Relaxed structures: TaSnSSe3

Sheets with different numbers of (100) layers were taken from layered TaSnSSe3, stacked as in the bulk. Indices refer to the conventional cell of the ordered crystal (Pm). Each sheet stands free in vacuum, and its atoms and in-plane lattice relaxed.

TaSnSSe3 (Pm), relaxed in rVV10 (our DFT code):
{"group": "Pm", "cell": {"a": 5.997, "b": 3.692, "c": 6.903, "beta": 91.37}, "sites": [["S", "1a", 0.24, 0, 0.3509], ["Se", "1a", 0.7503, 0, 0.6368], ["Se", "1b", 0.2673, 0.5, 0.8146], ["Se", "1b", 0.7355, 0.5, 0.2031], ["Sn", "1a", 0.9673, 0, 0.9928], ["Ta", "1b", 0.0397, 0.5, 0.5018]]}

TaSnSSe3 (Pm), relaxed in optPBE-vdW (VASP):
{"group": "Pm", "cell": {"a": 6.175, "b": 3.68, "c": 6.869, "beta": 91.4}, "sites": [["S", "1a", 0.2325, 0, 0.3499], ["Se", "1a", 0.7579, 0, 0.6371], ["Se", "1b", 0.2582, 0.5, 0.8153], ["Se", "1b", 0.7441, 0.5, 0.2025], ["Sn", "1a", 0.9697, 0, 0.9933], ["Ta", "1b", 0.0376, 0.5, 0.5019]]}

A sheet of TaSnSSe3 (Pm), 1 layer, relaxed in r2SCAN+D3(BJ) (our DFT code):
6
Lattice="3.6368 0 0 0 6.7152 0 0 0 16.1864" pbc="T T F"
Se 1.818 5.365 6.536
Se 0 2.375 6.607
Sn 0 0.026 7.942
Ta 1.818 3.349 8.288
S 0 4.433 9.492
Se 1.818 1.241 9.643

A sheet of TaSnSSe3 (Pm), 1 layer, relaxed in rVV10 (our DFT code):
6
Lattice="3.6982 0 0 0 6.8777 0 0 0 16.1864" pbc="T T F"
Se 1.849 5.43 6.497
Se 0 2.486 6.595
Sn 0 0.045 7.855
Ta 1.849 3.428 8.36
S 0 4.516 9.529
Se 1.849 1.288 9.671

A sheet of TaSnSSe3 (Pm), 1 layer, relaxed in optPBE-vdW (VASP):
6
Lattice="3.6818 0 0 0 6.8457 0 0 0 16.1864" pbc="T T F"
Se 1.841 5.418 6.504
Se 0 2.46 6.594
Sn 0 0.04 7.885
Ta 1.841 3.413 8.335
S 0 4.498 9.519
Se 1.841 1.285 9.671

A sheet of TaSnSSe3 (Pm), 2 layers, relaxed in r2SCAN+D3(BJ) (our DFT code):
12
Lattice="3.6337 0 0 0 6.7194 0 0 0 22.1797" pbc="T T F"
Se 1.817 5.372 6.512
Se 0 2.377 6.575
Sn 0 0.033 7.917
Ta 1.817 3.355 8.256
S 0 4.43 9.463
Se 1.817 1.249 9.616
Se 0 2.509 12.631
Se 1.817 5.502 12.557
Sn 0 0.16 13.971
Ta 1.817 3.492 14.301
S 0 4.572 15.513
Se 1.817 1.382 15.663

A sheet of TaSnSSe3 (Pm), 2 layers, relaxed in rVV10 (our DFT code):
12
Lattice="3.6955 0 0 0 6.8897 0 0 0 22.1797" pbc="T T F"
Se 1.848 5.448 6.484
Se 0 2.477 6.567
Sn 0 0.045 7.857
Ta 1.848 3.432 8.32
S 0 4.508 9.505
Se 1.848 1.3 9.667
Se 1.848 5.59 12.506
Se 0 2.625 12.608
Sn 0 0.19 13.879
Ta 1.848 3.582 14.359
S 0 4.666 15.538
Se 1.848 1.444 15.684

A sheet of TaSnSSe3 (Pm), 2 layers, relaxed in optPBE-vdW (VASP):
12
Lattice="3.6815 0 0 0 6.8583 0 0 0 22.1797" pbc="T T F"
Se 1.841 5.435 6.403
Se 0 2.46 6.481
Sn 0 0.048 7.789
Ta 1.841 3.421 8.217
S 0 4.495 9.412
Se 1.841 1.297 9.571
Se 1.841 5.568 12.602
Se 0 2.601 12.695
Sn 0 0.181 13.989
Ta 1.841 3.561 14.428
S 0 4.643 15.618
Se 1.841 1.434 15.769

A sheet of TaSnSSe3 (Pm), 4 layers, relaxed in r2SCAN+D3(BJ) (our DFT code):
24
Lattice="3.6319 0 0 0 6.7215 0 0 0 34.1664" pbc="T T F"
Se 0 2.411 6.545
Se 1.816 5.407 6.483
Sn 0 0.066 7.888
Ta 1.816 3.389 8.226
S 0 4.464 9.434
Se 1.816 1.282 9.586
Se 1.816 5.521 12.519
Se 0 2.523 12.586
Sn 0 0.178 13.932
Ta 1.816 3.508 14.254
S 0 4.579 15.47
Se 1.816 1.401 15.62
Se 1.816 5.636 18.542
Se 0 2.638 18.61
Sn 0 0.294 19.955
Ta 1.816 3.624 20.277
S 0 4.694 21.494
Se 1.816 1.516 21.644
Se 0 2.757 24.646
Se 1.816 5.752 24.572
Sn 0 0.407 25.986
Ta 1.816 3.74 26.314
S 0 4.82 27.529
Se 1.816 1.629 27.677

A sheet of TaSnSSe3 (Pm), 4 layers, relaxed in rVV10 (our DFT code):
24
Lattice="3.6947 0 0 0 6.8981 0 0 0 34.1664" pbc="T T F"
Se 1.847 5.452 6.477
Se 0 2.479 6.557
Sn 0 0.047 7.847
Ta 1.847 3.434 8.31
S 0 4.508 9.497
Se 1.847 1.3 9.655
Se 1.847 5.597 12.49
Se 0 2.605 12.577
Sn 0 0.182 13.882
Ta 1.847 3.577 14.311
S 0 4.646 15.509
Se 1.847 1.448 15.675
Se 1.847 5.75 18.492
Se 0 2.76 18.58
Sn 0 0.336 19.883
Ta 1.847 3.731 20.315
S 0 4.801 21.512
Se 1.847 1.602 21.678
Se 1.847 5.888 24.501
Se 0 2.923 24.603
Sn 0 0.485 25.87
Ta 1.847 3.879 26.355
S 0 4.964 27.533
Se 1.847 1.739 27.677

A sheet of TaSnSSe3 (Pm), 4 layers, relaxed in optPBE-vdW (VASP):
24
Lattice="3.6821 0 0 0 6.8647 0 0 0 34.1664" pbc="T T F"
Se 1.841 5.462 6.207
Se 0 2.488 6.285
Sn 0 0.073 7.586
Ta 1.841 3.447 8.024
S 0 4.521 9.216
Se 1.841 1.32 9.372
Se 1.841 5.584 12.402
Se 0 2.605 12.485
Sn 0 0.191 13.792
Ta 1.841 3.571 14.215
S 0 4.642 15.414
Se 1.841 1.446 15.572
Se 1.841 5.708 18.591
Se 0 2.727 18.676
Sn 0 0.313 19.985
Ta 1.841 3.695 20.403
S 0 4.766 21.603
Se 1.841 1.571 21.763
Se 1.841 5.846 24.786
Se 0 2.877 24.879
Sn 0 0.455 26.17
Ta 1.841 3.838 26.612
S 0 4.92 27.801
Se 1.841 1.709 27.952
